Monoclinic ZrTaNi4Te6 from first principles

ZrTaNi4Te6 was modelled from TiNi2Te3 (P21/m) by replacing 50% of the Ti by Zr in an ordered pattern, then replacing Ti by Ta.

Structure relaxed by r2SCAN+rVV10 in the program VASP. Relaxed separately: rev-vdW-DF2 (VASP).

Computing times, on virtual CPUs of a shared Intel Xeon server
Method | k-points | One run
r2SCAN+rVV10 (VASP) | 4×8×3 | not given
rev-vdW-DF2 (VASP) | 4×8×3 | not given
OFR2 (VASP) | 4×8×3 | not given
PBEsol+DMFT (w2dynamics) | 10×6×4 | 24 min on 16 CPUs
One run is the wall time to compute the 12-atom cell from scratch, at fixed geometry with those k-points, plus any analysis of its bands, orbitals and charges, which differs between methods. DMFT's k-points and times are for primitive cells, which can have fewer atoms, and one run covers its bands and all the iterations of its loop.

The properties listed below are for a state with no moment on Ni. The density of states is a broadened average over interpolated bands, and can be 20% or more from the value at the Fermi level itself.

The crystal is monoclinic, Pm (No. 6), with a = 7.486 Å, b = 3.814 Å, c = 10.285 Å, β = 106.9°. Its sites are Zr 1b (0.208, 1/2, 0.6999); Ta 1a (0.799, 0, 0.3025); Ni 1b (0.033, 1/2, 0.4260), 1a (0.951, 0, 0.5638), 1b (0.596, 1/2, 0.0928), 1a (0.413, 0, 0.9139); Te 1b (0.590, 1/2, 0.8479), 1a (0.428, 0, 0.1647), 1b (0.720, 1/2, 0.4961), 1a (0.267, 0, 0.4919), 1b (0.950, 1/2, 0.1671), 1a (0.045, 0, 0.8335).

Method | Formation energy (eV/atom) | Volume per atom (Å³) | Density of states within 0.4 eV of E_F (states/eV per atom)
r2SCAN+rVV10 | −0.482 | 23.42 | 0.69
rev-vdW-DF2 | −0.432 | 23.15 | 0.72

It has no band gap in r2SCAN+rVV10, and the states at the Fermi level are mainly Ni d and Te p. Dynamical mean-field theory (PBEsol+DMFT in w2dynamics; U = 8.5 eV and J = 0.93 eV on Ni d; a static U of 2 eV on Te p) describes the paramagnet at 600 K. Such results depend on U and J, and some true Mott insulators stay metals. The paramagnet is a Fermi liquid. It has a mass enhancement of 1.4 and no large unscreened d moment.